Crystal record: Li2CuAlN2 (Pmn21)

The starting structure is that of LiMgN (Pnma), with Mg replaced by equal parts of Cu and Al in one ordered arrangement.

How was it computed?
Structure relaxed by PBE in the program VASP. Relaxed separately: the machine-learned potential PET-MAD-S 1.6.

Computing times, on virtual CPUs of a shared server
Method | k-points | One run
PBE (VASP) | 9×4×6 | 6.2 min on 1 CPU
PET-MAD-S 1.6 | n/a | under 1 s on 1 CPU
One run is the wall time to compute the 12-atom cell from scratch, at fixed geometry with those k-points, plus any analysis of its bands, orbitals and charges, which differs between methods.

A machine-learned potential finds that this structure, once disturbed, distorts and gains at least 108 meV per atom. The density of states is a broadened average over interpolated bands, and can be 20% or more from the value at the Fermi level itself.

Where are the atoms?
{"space_group": "Pmn21 (No. 31)", "abc_angstrom": [3.202, 7.544, 4.762], "angles": [90, 90, 90], "sites": [["Li", "2a", 0, 0.6287, 0.5136], ["Li", "2a", 0, 0.1766, 0.9764], ["N", "2a", 0, 0.4164, 0.2709], ["N", "2a", 0, 0.8309, 0.2334], ["Al", "2a", 0, 0.6294, 0.0094], ["Cu", "2a", 0, 0.0467, 0.4962]]}

What does the calculation predict?
Method | Formation energy (eV/atom) | Volume per atom (Å³) | Bulk modulus (GPa) | Density of states within 0.4 eV of E_F (states/eV per atom)
PBE | −0.458 | 9.59 | n/a | 0.04
PET-MAD-S 1.6 | −0.582 | 9.34 | 122 | n/a

It has no band gap in PBE, and the states at the Fermi level are mainly Cu d and N p.

What is known of its stability?
At 0 K, PET-MAD-S 1.6 finds it unstable, with imaginary vibration in a supercell of 48 atoms (down to 72i cm⁻¹).